Computed properties of CaMg2SeS2 (Immm)

This crystal was derived from CaMg2S3 (Immm) by replacing 33.3% of the S by Se in an ordered pattern.

Method
Our DFT code relaxed the cell in r2SCAN, with our DFT code's soft PAW datasets, plane waves to 500 eV, Gaussian smearing of 0.02 eV. That geometry also served for the hybrid HSE06 (our DFT code). A copy was also relaxed with PBEsol (our DFT code).

Computing times, on virtual CPUs of a shared AMD EPYC server
Method | k-points | One run
r2SCAN (our DFT code) | 8×8×8 | 56 s on 1 CPU
PBEsol (our DFT code) | 8×8×8 | 41 s on 1 CPU
SCAN+rVV10 (VASP) | 8×8×8 | not given
HSE06 (our DFT code) | 4×4×4 | 56 s on 1 CPU
ωB97X (VASP) | 4×4×4 | not given
One run is the wall time to compute the 6-atom cell from scratch, at fixed geometry with those k-points, plus any analysis of its bands, orbitals and charges, which differs between methods.

The formation energy's elemental references include the S8 molecule.

Structure
The crystal is orthorhombic (Immm). Its primitive cell in extended XYZ format, in Å:
6
Lattice="-3.8214 0 0 0 5.5909 0 1.9107 -2.7954 -5.7733" pbc="T T T"
Mg -1.911 2.795 -2.013
Mg 0 0 -3.76
Se 0 2.795 0
S 0 2.795 -3.714
S -1.911 0 -2.059
Ca 0 0 0

Properties
Property | Method and value
Band gap (eV) | r2SCAN gives 3.41, HSE06 gives 3.73, PBEsol gives 2.73
Formation energy (eV/atom) | r2SCAN gives −1.842, PBEsol gives −1.629
Volume per atom (Å³) | r2SCAN gives 20.56, PBEsol gives 20.14
Mean static permittivity | PBEsol gives 28.3
Bulk modulus (GPa) | PBEsol gives 66

In r2SCAN the gap is indirect; the valence edge is mainly S p and Se p. ωB97X typically makes a semiconductor's gap 4.2 eV too wide. The hybrid ωB97X in the program VASP disagrees on the band gap, giving 8.43 eV. r2SCAN+D4 in our DFT code has no result, as its dispersion term jumps near this geometry.

Stability
At 0 K, r2SCAN finds no imaginary vibration at the zone centre. Its r2SCAN energy of mixing from CaMg2S3 and CaMg2Se3 in the Immm structure is +9 meV/atom.